Relaxed structures: MgLu3Rh3Cu2

Biaxial strain was applied to MgLu3Rh3Cu2 in the (001) plane. Positive strain is tensile. Indices refer to the conventional cell of the ordered crystal (Amm2). On the hexagonal axes of the simpler crystal in which Mg and Cu aren't told apart, (001) is of the type {11-20}. The atoms and the rest of the lattice relaxed, so that the only stress is the imposed one.

MgLu3Rh3Cu2 (Amm2), -1.6% biaxial strain in the (001) plane, relaxed in r2SCAN (VASP):
{"group": "Amm2", "cell": {"a": 3.86, "b": 11.639, "c": 7.069}, "sites": [["Cu", "4e", 0.5, 0.1211, 0.2753], ["Lu", "2a", 0, 0, 0.0076], ["Lu", "4d", 0, 0.2112, 0.6022], ["Mg", "2b", 0.5, 0, 0.6383], ["Rh", "2a", 0, 0, 0.3977], ["Rh", "4e", 0.5, 0.166, 0.8974]]}

MgLu3Rh3Cu2 (Amm2), -1.6% biaxial strain in the (001) plane, relaxed in PBEsol (GPAW):
{"group": "Amm2", "cell": {"a": 3.851, "b": 11.532, "c": 7.029}, "sites": [["Cu", "4e", 0.5, 0.121, 0.2741], ["Lu", "2a", 0, 0, 0.0065], ["Lu", "4d", 0, 0.2113, 0.6033], ["Mg", "2b", 0.5, 0, 0.6386], ["Rh", "2a", 0, 0, 0.3968], ["Rh", "4e", 0.5, 0.1665, 0.8983]]}

MgLu3Rh3Cu2 (Amm2), -0.8% biaxial strain in the (001) plane, relaxed in r2SCAN (VASP):
{"group": "Amm2", "cell": {"a": 3.892, "b": 11.734, "c": 7.006}, "sites": [["Cu", "4e", 0.5, 0.1209, 0.2763], ["Lu", "2a", 0, 0, 0.0061], ["Lu", "4d", 0, 0.211, 0.6022], ["Mg", "2b", 0.5, 0, 0.6376], ["Rh", "2a", 0, 0, 0.3971], ["Rh", "4e", 0.5, 0.1666, 0.8977]]}

MgLu3Rh3Cu2 (Amm2), -0.8% biaxial strain in the (001) plane, relaxed in PBEsol (GPAW):
{"group": "Amm2", "cell": {"a": 3.882, "b": 11.626, "c": 6.966}, "sites": [["Cu", "4e", 0.5, 0.1207, 0.2751], ["Lu", "2a", 0, 0, 0.0052], ["Lu", "4d", 0, 0.2111, 0.6032], ["Mg", "2b", 0.5, 0, 0.6381], ["Rh", "2a", 0, 0, 0.3964], ["Rh", "4e", 0.5, 0.1671, 0.8985]]}

MgLu3Rh3Cu2 (Amm2), +0.8% biaxial strain in the (001) plane, relaxed in r2SCAN (VASP):
{"group": "Amm2", "cell": {"a": 3.955, "b": 11.923, "c": 6.88}, "sites": [["Cu", "4e", 0.5, 0.1199, 0.7225], ["Lu", "2a", 0, 0, 0.997], ["Lu", "4d", 0, 0.2102, 0.3977], ["Mg", "2b", 0.5, 0, 0.363], ["Rh", "2a", 0, 0, 0.6032], ["Rh", "4e", 0.5, 0.1683, 0.1015]]}

MgLu3Rh3Cu2 (Amm2), +0.8% biaxial strain in the (001) plane, relaxed in PBEsol (GPAW):
{"group": "Amm2", "cell": {"a": 3.945, "b": 11.814, "c": 6.842}, "sites": [["Cu", "4e", 0.5, 0.1198, 0.2764], ["Lu", "2a", 0, 0, 0.0029], ["Lu", "4d", 0, 0.2105, 0.6028], ["Mg", "2b", 0.5, 0, 0.6379], ["Rh", "2a", 0, 0, 0.3965], ["Rh", "4e", 0.5, 0.1686, 0.8988]]}

MgLu3Rh3Cu2 (Amm2), +1.6% biaxial strain in the (001) plane, relaxed in r2SCAN (VASP):
{"group": "Amm2", "cell": {"a": 3.986, "b": 12.018, "c": 6.819}, "sites": [["Cu", "4e", 0.5, 0.1193, 0.7224], ["Lu", "2a", 0, 0, 0.9975], ["Lu", "4d", 0, 0.2096, 0.3982], ["Mg", "2b", 0.5, 0, 0.3627], ["Rh", "2a", 0, 0, 0.6027], ["Rh", "4e", 0.5, 0.1693, 0.1014]]}

MgLu3Rh3Cu2 (Amm2), +1.6% biaxial strain in the (001) plane, relaxed in PBEsol (GPAW):
{"group": "Amm2", "cell": {"a": 3.976, "b": 11.907, "c": 6.782}, "sites": [["Cu", "4e", 0.5, 0.1192, 0.7232], ["Lu", "2a", 0, 0, 0.9979], ["Lu", "4d", 0, 0.2101, 0.3976], ["Mg", "2b", 0.5, 0, 0.3619], ["Rh", "2a", 0, 0, 0.603], ["Rh", "4e", 0.5, 0.1696, 0.1012]]}

MgLu3Rh3Cu2 (Amm2), +1.6% biaxial strain in the (001) plane, other dimensions held, relaxed in r2SCAN (VASP):
{"group": "Amm2", "cell": {"a": 3.986, "b": 12.018, "c": 6.942}, "sites": [["Cu", "4e", 0.5, 0.1198, 0.2776], ["Lu", "2a", 0, 0, 0.0038], ["Lu", "4d", 0, 0.2104, 0.6018], ["Mg", "2b", 0.5, 0, 0.6368], ["Rh", "2a", 0, 0, 0.3963], ["Rh", "4e", 0.5, 0.1684, 0.8988]]}

MgLu3Rh3Cu2 (Amm2), +1.6% biaxial strain in the (001) plane, other dimensions held, relaxed in PBEsol (GPAW):
{"group": "Amm2", "cell": {"a": 3.976, "b": 11.907, "c": 6.903}, "sites": [["Cu", "4e", 0.5, 0.1198, 0.2765], ["Lu", "2a", 0, 0, 0.0039], ["Lu", "4d", 0, 0.2105, 0.6024], ["Mg", "2b", 0.5, 0, 0.6376], ["Rh", "2a", 0, 0, 0.3959], ["Rh", "4e", 0.5, 0.1688, 0.8991]]}
